Relaxed structures: AgCl

In AgCl, every Ag atom was replaced by Li, Na or Rb. Each began in the structure of AgCl, and the atoms and the lattice relaxed within its symmetry.

NaCl (P63/mmc), relaxed in PBEsol (VASP):
{"group": "P6_3/mmc", "cell": {"a": 4.725, "c": 5.566}, "sites": [["Cl", "2c", "1/3", "2/3", 0.25], ["Na", "2d", "1/3", "2/3", 0.75]]}

RbCl (P63/mmc), relaxed in PBEsol (VASP):
{"group": "P6_3/mmc", "cell": {"a": 5.552, "c": 6.492}, "sites": [["Cl", "2c", "1/3", "2/3", 0.25], ["Rb", "2d", "1/3", "2/3", 0.75]]}

NaCl (P63mc), held on the lattice of AgCl, relaxed in PBEsol (VASP):
{"group": "P6_3mc", "cell": {"a": 4.196, "c": 6.67}, "sites": [["Cl", "2b", "1/3", "2/3", 0.3802], ["Na", "2b", "1/3", "2/3", 0.9958]]}
